Crystal record: Li2ZnO2 (P21/c)

This crystal was derived from Na2ZnO2 (P21/c) by replacing Na by Li.

PBE: plane-wave DFT (Quantum ESPRESSO), gave the structure
HSE06: hybrid DFT (VASP), at the PBE geometry
MACE-MPA-0: machine-learned potential, relaxed for itself

Computing times, on virtual CPUs of a shared server
Method | k-points | One run
PBE (Quantum ESPRESSO) | 3×3×4 | 3.1 min on 6 CPUs
mBJ (VASP) | 3×3×4 | not given
HSE06 (VASP) | 2×2×2 | not given
MACE-MPA-0 | n/a | under 1 s on 1 CPU
One run is the wall time to compute the 20-atom cell from scratch, at fixed geometry with those k-points, plus any analysis of its bands, orbitals and charges, which differs between methods.

An atom moved by 1.0 Å as the cell relaxed, so its bonds may not be those that it was built with.

The crystal is monoclinic (P21/c). Its primitive cell in extended XYZ format, in Å:
20
Lattice="7.1326 0 0.2583 0 5.7977 0 -0.2757 0 5.1749" pbc="T T T"
O 5.851 5.308 4.396
O 0.868 2.409 3.625
O 1.006 0.49 1.037
O 5.989 3.389 1.808
O 4.008 0.646 1.517
O 2.986 3.545 1.328
O 2.849 5.151 3.916
O 3.871 2.253 4.105
Li 0.04 0.896 4.452
Li 6.679 3.794 3.569
Li 6.817 4.902 0.981
Li 0.178 2.003 1.865
Li 4.337 3.735 2.957
Li 2.382 0.836 5.063
Li 2.52 2.062 2.476
Li 4.475 4.961 0.37
Zn 4.759 2.348 0.793
Zn 2.236 5.247 2.053
Zn 2.098 3.45 4.64
Zn 4.621 0.551 3.381

Property | Method and value
Band gap (eV) | PBE gives 2.36, HSE06 gives 3.89
Formation energy (eV/atom) | PBE gives −1.600, MACE-MPA-0 gives −1.705
Volume per atom (Å³) | PBE gives 10.72, MACE-MPA-0 gives 11.00
Bulk modulus (GPa) | MACE-MPA-0 gives 71
Harmonic-mean electron mass (m_e) | PBE gives 0.493

In PBE the gap is direct; the valence edge is mainly O p.

At 0 K, MACE-MPA-0 finds no imaginary vibration in a supercell of 80 atoms.